Relaxed structures: MgCdZn6O8

One point defect at a time was put into MgCdZn6O8: O vacancy (site 1 of 8); Zn vacancy (site 1 of 6); Cd interstitial. The perfect cell has 32 atoms. Its lattice was held, and the atoms relaxed.

MgCdZn6O8 (Pm), relaxed in r2SCAN:
{"group": "Pm", "cell": {"a": 5.699, "b": 3.273, "c": 10.554, "beta": 90.01}, "sites": [["Cd", "1b", 0.9996, 0.5, 0.753], ["Mg", "1a", 0.5009, 0, 0.7468], ["O", "1a", 0.1688, 0, 0.1966], ["O", "1a", 0.1921, 0, 0.6747], ["O", "1a", 0.4987, 0, 0.9376], ["O", "1a", 0.5026, 0, 0.4368], ["O", "1b", 0.0006, 0.5, 0.9607], ["O", "1b", 0.645, 0.5, 0.6849], ["O", "1b", 0.6643, 0.5, 0.1905], ["O", "1b", 0.9952, 0.5, 0.4376], ["Zn", "1a", 0.168, 0, 0.4902], ["Zn", "1a", 0.1741, 0, 0.0097], ["Zn", "1a", 0.5021, 0, 0.2508], ["Zn", "1b", 0.6611, 0.5, 0.0033], ["Zn", "1b", 0.664, 0.5, 0.4974], ["Zn", "1b", 0.9963, 0.5, 0.2492]]}

MgCdZn6O8 (Pm), relaxed in PBEsol:
{"group": "Pm", "cell": {"a": 5.684, "b": 3.27, "c": 10.565, "beta": 90.01}, "sites": [["Cd", "1b", 0.9993, 0.5, 0.2465], ["Mg", "1a", 0.5013, 0, 0.2527], ["O", "1a", 0.1687, 0, 0.8038], ["O", "1a", 0.1907, 0, 0.3254], ["O", "1a", 0.4991, 0, 0.0619], ["O", "1a", 0.5024, 0, 0.5632], ["O", "1b", 0.0008, 0.5, 0.0398], ["O", "1b", 0.6458, 0.5, 0.3158], ["O", "1b", 0.6643, 0.5, 0.8095], ["O", "1b", 0.9955, 0.5, 0.5628], ["Zn", "1a", 0.1674, 0, 0.5095], ["Zn", "1a", 0.1741, 0, 0.9904], ["Zn", "1a", 0.5021, 0, 0.749], ["Zn", "1b", 0.661, 0.5, 0.9963], ["Zn", "1b", 0.6642, 0.5, 0.5025], ["Zn", "1b", 0.9966, 0.5, 0.7507]]}

MgCdZn6O8 (Pm), relaxed in r2SCAN+D3(BJ):
{"group": "Pm", "cell": {"a": 5.68, "b": 3.262, "c": 10.517, "beta": 90.01}, "sites": [["Cd", "1a", 0.9997, 0, 0.7532], ["Mg", "1b", 0.501, 0.5, 0.7468], ["O", "1a", 0.0006, 0, 0.9611], ["O", "1a", 0.645, 0, 0.685], ["O", "1a", 0.6641, 0, 0.1904], ["O", "1a", 0.995, 0, 0.4376], ["O", "1b", 0.1689, 0.5, 0.1968], ["O", "1b", 0.1922, 0.5, 0.6746], ["O", "1b", 0.4987, 0.5, 0.9374], ["O", "1b", 0.5026, 0.5, 0.4369], ["Zn", "1a", 0.6609, 0, 0.0031], ["Zn", "1a", 0.6641, 0, 0.4975], ["Zn", "1a", 0.996, 0, 0.2491], ["Zn", "1b", 0.1679, 0.5, 0.4899], ["Zn", "1b", 0.1744, 0.5, 0.0098], ["Zn", "1b", 0.5022, 0.5, 0.2508]]}

A neutral O vacancy (site 1 of 8) in MgCdZn6O8 (Pm), 32-atom cell, relaxed in r2SCAN:
31
Lattice="0 -6.5467 0 5.6991 -3.2733 0.0004 0.0007 3.2733 10.5543" pbc="T T T"
Zn 4.747 -8.122 0.018
Zn 1.926 -6.547 0.014
Zn 4.747 -4.972 0.018
O 4.741 -8.159 1.987
O 1.914 -6.547 1.989
O 4.741 -4.934 1.987
O 1.89 -3.273 1.96
Zn 2.846 -4.915 2.633
Zn 2.846 -1.632 2.633
Zn 0.008 0 2.57
Zn 0.007 -3.273 2.664
O 2.846 -4.918 4.605
O 0.006 -3.273 4.642
O 2.846 -1.629 4.605
O 0.018 0 4.551
Zn 4.752 -4.871 5.237
Zn 1.917 -3.273 5.235
Zn 4.752 -1.675 5.237
Zn 1.874 0 5.28
O 4.658 -4.812 7.188
O 2.022 -3.273 7.21
O 4.658 -1.735 7.188
O 1.946 0 7.262
Cd 5.69 -6.547 7.894
Mg 2.845 -4.91 7.855
Mg 2.845 -1.636 7.855
Cd 5.699 -3.273 8.406
O 2.86 -4.914 9.887
O 2.86 -1.632 9.887
O 5.685 -6.547 10.122
Zn 1.911 0 10.542

A neutral O vacancy (site 1 of 8) in MgCdZn6O8 (Pm), 32-atom cell, relaxed in PBEsol:
31
Lattice="0 -6.5395 0 5.6835 -3.2697 -0.0007 -0.0014 3.2697 10.5645" pbc="T T T"
Zn 4.735 -8.11 0.014
Zn 1.922 -6.539 0.019
Zn 4.735 -4.969 0.014
O 4.729 -8.15 1.983
O 1.909 -6.539 1.992
O 4.729 -4.929 1.983
O 1.885 -3.27 1.96
Zn 2.838 -4.909 2.637
Zn 2.838 -1.63 2.637
Zn 0.006 0 2.575
Zn 0.006 -3.27 2.663
O 2.838 -4.913 4.608
O 0.002 -3.27 4.64
O 2.838 -1.626 4.608
O 0.015 0 4.554
Zn 4.741 -4.867 5.245
Zn 1.909 -3.27 5.239
Zn 4.741 -1.672 5.245
Zn 1.867 0 5.287
O 4.652 -4.804 7.196
O 2.009 -3.27 7.208
O 4.652 -1.736 7.196
O 1.931 0 7.264
Cd 5.672 -6.539 7.908
Mg 2.833 -4.905 7.867
Mg 2.833 -1.635 7.867
Cd 0.002 0 8.415
O 2.848 -4.908 9.9
O 2.848 -1.631 9.9
O 5.668 -6.539 10.126
Zn 1.897 0 10.553

A neutral O vacancy (site 1 of 8) in MgCdZn6O8 (Pm), 32-atom cell, relaxed in r2SCAN+D3(BJ):
31
Lattice="0 -6.5239 0 5.6804 -3.262 0.0007 0.0013 3.262 10.517" pbc="T T T"
Zn 4.736 -8.084 0.015
Zn 1.921 -6.524 0.011
Zn 4.736 -4.964 0.015
O 4.725 -8.129 1.979
O 1.908 -6.524 1.981
O 4.725 -4.919 1.979
O 1.882 -3.262 1.952
Zn 2.836 -4.897 2.622
Zn 2.836 -1.627 2.622
Zn 0.007 0 2.554
Zn 0.008 -3.262 2.657
O 0.018 0 4.532
O 2.837 -4.901 4.589
O 0.006 -3.262 4.629
O 2.837 -1.622 4.589
Zn 4.737 -4.853 5.218
Zn 1.911 -3.262 5.218
Zn 4.737 -1.671 5.218
Zn 1.867 0 5.261
O 4.644 -4.791 7.165
O 2.016 -3.262 7.187
O 4.644 -1.733 7.165
O 1.938 0 7.238
Mg 2.836 -4.894 7.829
Mg 2.836 -1.63 7.829
Cd 5.67 -6.524 7.87
Cd 0.002 0 8.383
O 2.852 -4.898 9.851
O 2.852 -1.625 9.851
O 5.666 -6.524 10.091
Zn 1.896 0 10.502

A neutral Zn vacancy (site 1 of 6) in MgCdZn6O8 (Pm), 32-atom cell, spin-polarized, relaxed in r2SCAN:
31
Lattice="0 -6.5467 0 5.6991 -3.2733 0.0004 0.0007 3.2733 10.5543" pbc="T T T"
Zn 1.943 -6.547 0.032
Zn 1.935 -3.273 0.017
Zn 4.729 -8.192 0.119
Zn 4.729 -4.901 0.119
O 4.636 -8.034 2.043
O 2.105 -6.547 1.958
O 4.636 -5.06 2.043
O 1.898 -3.273 2.014
Zn 0.022 -3.273 2.644
Zn 2.812 -4.898 2.659
Zn 2.812 -1.648 2.659
O 2.83 -4.906 4.616
O 0.026 -3.273 4.625
O 2.83 -1.641 4.616
O 0.022 0 4.82
Zn 4.742 -4.899 5.151
Zn 4.742 -1.647 5.151
Zn 1.906 0 5.24
Zn 1.91 -3.273 5.262
O 4.599 -4.928 7.111
O 4.599 -1.619 7.111
O 2.028 -3.273 7.236
O 2.032 0 7.228
Mg 2.846 -4.914 7.883
Cd 0.005 -3.273 7.942
Cd 5.696 -3.273 7.908
Mg 2.846 -1.633 7.883
O 2.872 -4.917 9.889
O 2.872 -1.63 9.889
O 0.012 -3.273 10.138
O 0.008 0 10.106

A neutral Zn vacancy (site 1 of 6) in MgCdZn6O8 (Pm), 32-atom cell, spin-polarized, relaxed in PBEsol:
31
Lattice="0 -6.5395 0 5.6835 -3.2697 -0.0007 -0.0014 3.2697 10.5645" pbc="T T T"
Zn 1.928 -3.27 0.027
Zn 4.716 -8.184 0.132
Zn 1.932 -6.539 0.056
Zn 4.716 -4.895 0.132
O 4.633 -8.04 2.042
O 2.068 -6.539 1.97
O 4.633 -5.039 2.042
O 1.892 -3.27 2.025
Zn 2.812 -4.907 2.645
Zn 0.004 -3.27 2.63
Zn 2.812 -1.633 2.645
O 2.826 -4.902 4.615
O 0.022 -3.27 4.623
O 2.826 -1.637 4.615
O 0.023 0 4.834
Zn 4.739 -4.888 5.154
Zn 4.739 -1.651 5.154
Zn 1.898 0 5.242
Zn 1.906 -3.27 5.255
O 4.592 -4.925 7.115
O 4.592 -1.614 7.115
O 2.017 -3.27 7.224
O 2.022 0 7.227
Mg 2.833 -4.908 7.9
Cd 5.679 -3.27 7.915
Mg 2.833 -1.632 7.9
Cd 0.007 -3.27 7.957
O 2.857 -4.91 9.909
O 2.857 -1.629 9.909
O 0.006 -3.27 10.135
O 0.004 0 10.106

A neutral Zn vacancy (site 1 of 6) in MgCdZn6O8 (Pm), 32-atom cell, spin-polarized, relaxed in r2SCAN+D3(BJ):
31
Lattice="0 -6.5239 0 5.6804 -3.262 0.0007 0.0013 3.262 10.517" pbc="T T T"
Zn 1.939 -6.524 0.032
Zn 1.934 -3.262 0.017
Zn 4.717 -8.168 0.129
Zn 4.717 -4.879 0.129
O 4.626 -8.018 2.048
O 2.083 -6.524 1.955
O 4.626 -5.03 2.048
O 1.892 -3.262 2.007
Zn 2.801 -4.884 2.648
Zn 0.021 -3.262 2.631
Zn 2.801 -1.64 2.648
O 2.818 -4.889 4.601
O 0.027 -3.262 4.609
O 2.818 -1.635 4.601
O 0.023 0 4.776
Zn 4.728 -4.879 5.123
Zn 4.728 -1.644 5.123
Zn 1.903 -3.262 5.245
Zn 1.896 0 5.22
O 4.584 -4.906 7.078
O 4.584 -1.618 7.078
O 2.02 -3.262 7.213
O 2.021 0 7.202
Mg 2.837 -4.897 7.855
Cd 0 -3.262 7.911
Cd 5.674 -3.262 7.894
Mg 2.837 -1.627 7.855
O 2.869 -4.9 9.854
O 2.869 -1.624 9.854
O 0.016 -3.262 10.099
O 0.01 0 10.082

A neutral Cd interstitial in MgCdZn6O8 (Pm), 32-atom cell, relaxed in r2SCAN:
33
Lattice="0 -6.5467 0 5.6991 -3.2733 0.0004 0.0007 3.2733 10.5543" pbc="T T T"
Zn 1.908 -6.606 0.017
Zn 1.908 -3.214 0.017
Zn 4.697 -8.183 0.126
Zn 4.69 -4.91 0.221
O 1.936 -6.663 1.98
O 1.936 -3.157 1.98
O 4.729 -8.183 2.097
O 4.683 -4.91 2.22
Zn 2.636 -4.91 2.35
Zn 0.093 -3.337 2.577
Zn 0.093 0.064 2.577
Zn 2.888 -1.637 2.8
O 2.428 -4.91 4.284
Zn 4.431 -4.91 4.27
O 5.608 -6.507 4.537
O 5.608 -3.313 4.537
O 2.942 -1.637 4.791
Zn 5.044 -1.637 5.332
Zn 2.728 -6.355 5.554
Zn 2.728 -3.465 5.554
Cd 0.715 -1.637 5.909
O 3.988 -4.91 6.359
O 4.748 -1.637 7.303
O 2.018 -3.208 7.378
O 2.018 -0.065 7.378
Mg 2.801 -4.91 7.951
Cd 5.558 -6.318 8.115
Cd 5.558 -3.502 8.115
Mg 2.943 -1.637 8.09
O 2.867 -4.91 9.905
O 2.845 -1.637 10.063
O 5.673 -6.587 10.321
O 5.673 -3.233 10.321

A neutral Cd interstitial in MgCdZn6O8 (Pm), 32-atom cell, relaxed in PBEsol:
33
Lattice="0 -6.5395 0 5.6835 -3.2697 -0.0007 -0.0014 3.2697 10.5645" pbc="T T T"
Zn 1.895 -6.591 0.023
Zn 1.895 -3.218 0.023
Zn 4.68 -8.174 0.113
Zn 4.677 -4.905 0.211
O 1.921 -6.651 1.987
O 1.921 -3.159 1.987
O 4.708 -8.174 2.084
O 4.67 -4.905 2.209
Zn 2.624 -4.905 2.376
Zn 0.08 -3.336 2.576
Zn 0.08 0.066 2.576
Zn 2.874 -1.635 2.796
O 2.432 -4.905 4.322
Zn 4.426 -4.905 4.273
O 5.591 -6.501 4.536
O 5.591 -3.308 4.536
O 2.942 -1.635 4.784
Zn 5.035 -1.635 5.333
Zn 2.761 -6.357 5.58
Zn 2.761 -3.453 5.58
Cd 0.742 -1.635 5.888
O 4.017 -4.905 6.421
O 4.73 -1.635 7.294
O 1.999 -3.201 7.384
O 1.999 -0.069 7.384
Mg 2.766 -4.905 7.981
Cd 5.535 -6.314 8.098
Cd 5.535 -3.495 8.098
Mg 2.93 -1.635 8.109
O 2.845 -4.905 9.931
O 2.828 -1.635 10.08
O 5.648 -6.576 10.296
O 5.648 -3.233 10.296

A neutral Cd interstitial in MgCdZn6O8 (Pm), 32-atom cell, relaxed in r2SCAN+D3(BJ):
33
Lattice="0 -6.5239 0 5.6804 -3.262 0.0007 0.0013 3.262 10.517" pbc="T T T"
Zn 1.906 -6.586 0.011
Zn 1.906 -3.2 0.011
Zn 4.684 -8.155 0.132
Zn 4.674 -4.893 0.224
O 1.943 -6.645 1.968
O 1.943 -3.141 1.968
O 4.727 -8.155 2.097
O 4.677 -4.893 2.217
Zn 2.635 -4.893 2.327
Zn 0.108 -3.324 2.572
Zn 0.108 0.062 2.572
Zn 2.892 -1.631 2.795
O 2.402 -4.893 4.254
Zn 4.411 -4.893 4.256
O 5.6 -6.483 4.527
O 5.6 -3.303 4.527
O 2.937 -1.631 4.777
Zn 5.027 -1.631 5.316
Zn 2.695 -6.332 5.523
Zn 2.695 -3.454 5.523
Cd 0.7 -1.631 5.903
O 3.964 -4.893 6.322
O 4.73 -1.631 7.282
O 2.001 -3.198 7.353
O 2.001 -0.064 7.353
Mg 2.792 -4.893 7.917
Cd 5.529 -6.295 8.096
Cd 5.529 -3.491 8.096
Mg 2.928 -1.631 8.057
O 2.866 -4.893 9.864
O 2.837 -1.631 10.025
O 5.659 -6.565 10.294
O 5.659 -3.22 10.294
